Relaxed structures: IrCuAl4

In IrCuAl4, every Ir atom was replaced by Co, Ru, Rh or Pt. Each began in the structure of IrCuAl4, and the atoms and the lattice relaxed within its symmetry.

IrCuAl4 (P4/mmm), unstable to distortion according to a learned potential, relaxed in r2SCAN (VASP):
{"group": "P4/mmm", "cell": {"a": 4.299, "c": 5.406}, "sites": [["Al", "4i", 0, 0.5, 0.25], ["Cu", "1a", 0, 0, 0], ["Ir", "1b", 0, 0, 0.5]]}

CoCuAl4 (P4/mmm), unstable to distortion according to a learned potential, relaxed in r2SCAN (VASP):
{"group": "P4/mmm", "cell": {"a": 4.135, "c": 5.35}, "sites": [["Al", "4i", 0, 0.5, 0.259], ["Co", "1b", 0, 0, 0.5], ["Cu", "1a", 0, 0, 0]]}

RuCuAl4 (P4/mmm), relaxed in r2SCAN (VASP):
{"group": "P4/mmm", "cell": {"a": 4.273, "c": 5.404}, "sites": [["Al", "4i", 0, 0.5, 0.2541], ["Cu", "1a", 0, 0, 0], ["Ru", "1b", 0, 0, 0.5]]}

RhCuAl4 (P4/mmm), unstable to distortion according to a learned potential, relaxed in r2SCAN (VASP):
{"group": "P4/mmm", "cell": {"a": 4.254, "c": 5.447}, "sites": [["Al", "4i", 0, 0.5, 0.2501], ["Cu", "1a", 0, 0, 0], ["Rh", "1b", 0, 0, 0.5]]}

PtCuAl4 (P4/mmm), unstable to distortion according to a learned potential, relaxed in r2SCAN (VASP):
{"group": "P4/mmm", "cell": {"a": 4.192, "c": 5.707}, "sites": [["Al", "4i", 0, 0.5, 0.2449], ["Cu", "1a", 0, 0, 0], ["Pt", "1b", 0, 0, 0.5]]}

CoCuAl4 (P4/mmm), held on the lattice of IrCuAl4, relaxed in r2SCAN (VASP):
{"group": "P4/mmm", "cell": {"a": 4.299, "c": 5.406}, "sites": [["Al", "4i", 0, 0.5, 0.2594], ["Co", "1b", 0, 0, 0.5], ["Cu", "1a", 0, 0, 0]]}

CoCuAl4 (P4/mmm), held on the lattice of IrCuAl4, relaxed in PBEsol (Quantum ESPRESSO):
{"group": "P4/mmm", "cell": {"a": 4.286, "c": 5.403}, "sites": [["Al", "4i", 0, 0.5, 0.259], ["Co", "1b", 0, 0, 0.5], ["Cu", "1a", 0, 0, 0]]}
